Crystal record: CoAl2Cu (P-6m2)

This crystal was derived from CoAg2Cu (P-6m2; itself made from Ag by substitution) by replacing Ag by Al.

The geometry is from PBE (VASP, 500 eV cutoff) under symmetry constraints. Single-point runs followed with r2SCAN (VASP). Values from the machine-learned potential PET-OMat-S follow a separate relaxation.

Computing times, on virtual CPUs of a shared server
Method | k-points | One run
PBE (VASP) | 16×16×4 | 2.6 min on 1 CPU
r2SCAN (VASP) | 16×16×4 | 11 min on 1 CPU
PET-OMat-S | n/a | under 1 s on 1 CPU
One run is the wall time to compute the 4-atom cell from scratch, at fixed geometry with those k-points, plus any analysis of its bands, orbitals and charges, which differs between methods.

The density of states is a broadened average over interpolated bands, and can be 20% or more from the value at the Fermi level itself. The Fermi velocity is from interpolated bands, which at times puts it 10 to 20% too low. The spins were started parallel, and another order may lie lower.

The crystal is hexagonal (P-6m2). Its primitive cell in extended XYZ format, in Å:
4
Lattice="1.3714 -2.3753 0 1.3714 2.3753 0 0 0 8.0103" pbc="T T T"
Co 0 0 0
Cu 1.371 0.792 4.005
Al 1.371 -0.792 6.135
Al 1.371 -0.792 1.876

At 0 K, PET-OMat-S finds no imaginary vibration in a supercell of 64 atoms.

Property | PBE | PET-OMat-S | r2SCAN
Formation energy (eV/atom) | −0.205 | −0.206 | n/a
Spin moment per atom (μB) | 0.11 | n/a | 0.20
Volume per atom (Å³) | 13.05 | 12.99 | n/a
Bulk modulus (GPa) | n/a | 125 | n/a
Density of states at E_F (states/eV per atom) | 0.55 | n/a | 0.50
Mean Fermi velocity (10⁵ m/s) | 4.2 | n/a | 4.4

It has no band gap in PBE, and the states at the Fermi level are mainly Co d.